Relaxed structures: Ta3FeNi

In Ta3FeNi, every Ni atom was replaced by Pd or Pt. Each began in the structure of Ta3FeNi, and the atoms and the lattice relaxed within its symmetry.

Ta3FeNi (Cmme), spin-polarized, relaxed in r2SCAN:
{"group": "Cmme", "cell": {"a": 4.44, "b": 15.405, "c": 8.935}, "sites": [["Fe", "8m", 0, 0.0433, 0.8815], ["Ni", "8m", 0, 0.0437, 0.3715], ["Ta", "4g", 0, 0.25, 0.3813], ["Ta", "4g", 0, 0.25, 0.8701], ["Ta", "8m", 0, 0.1282, 0.6243], ["Ta", "8m", 0, 0.1374, 0.1264]]}

Ta3FeNi (Cmme), spin-polarized, relaxed in PBEsol:
{"group": "Cmme", "cell": {"a": 4.412, "b": 15.243, "c": 8.85}, "sites": [["Fe", "8m", 0, 0.0443, 0.8816], ["Ni", "8m", 0, 0.0435, 0.3726], ["Ta", "4g", 0, 0.25, 0.3808], ["Ta", "4g", 0, 0.25, 0.8704], ["Ta", "8m", 0, 0.1287, 0.6265], ["Ta", "8m", 0, 0.136, 0.125]]}

Ta3FePd (Cmme), spin-polarized, relaxed in PBEsol:
{"group": "Cmme", "cell": {"a": 4.536, "b": 15.31, "c": 9.062}, "sites": [["Fe", "8m", 0, 0.0461, 0.8878], ["Pd", "8m", 0, 0.0479, 0.3686], ["Ta", "4g", 0, 0.25, 0.3762], ["Ta", "4g", 0, 0.25, 0.8742], ["Ta", "8m", 0, 0.1383, 0.1197], ["Ta", "8m", 0, 0.1398, 0.6293]]}

Ta3FePt (Cmme), spin-polarized, relaxed in PBEsol:
{"group": "Cmme", "cell": {"a": 4.581, "b": 15.256, "c": 9.108}, "sites": [["Fe", "8m", 0, 0.0461, 0.8891], ["Pt", "8m", 0, 0.0497, 0.3645], ["Ta", "4g", 0, 0.25, 0.3763], ["Ta", "4g", 0, 0.25, 0.8735], ["Ta", "8m", 0, 0.1388, 0.6283], ["Ta", "8m", 0, 0.1398, 0.1192]]}

Ta3FePt (Cmme), held on the lattice of Ta3FeNi, spin-polarized, relaxed in r2SCAN:
{"group": "Cmme", "cell": {"a": 4.44, "b": 15.409, "c": 8.933}, "sites": [["Fe", "8m", 0, 0.0452, 0.886], ["Pt", "8m", 0, 0.05, 0.3648], ["Ta", "4g", 0, 0.25, 0.3758], ["Ta", "4g", 0, 0.25, 0.8739], ["Ta", "8m", 0, 0.1398, 0.6276], ["Ta", "8m", 0, 0.1403, 0.1195]]}

Ta3FePt (Cmme), held on the lattice of Ta3FeNi, spin-polarized, relaxed in PBEsol:
{"group": "Cmme", "cell": {"a": 4.412, "b": 15.242, "c": 8.85}, "sites": [["Fe", "8m", 0, 0.0459, 0.8873], ["Pt", "8m", 0, 0.0494, 0.3653], ["Ta", "4g", 0, 0.25, 0.3751], ["Ta", "4g", 0, 0.25, 0.8742], ["Ta", "8m", 0, 0.1389, 0.1183], ["Ta", "8m", 0, 0.1397, 0.6292]]}
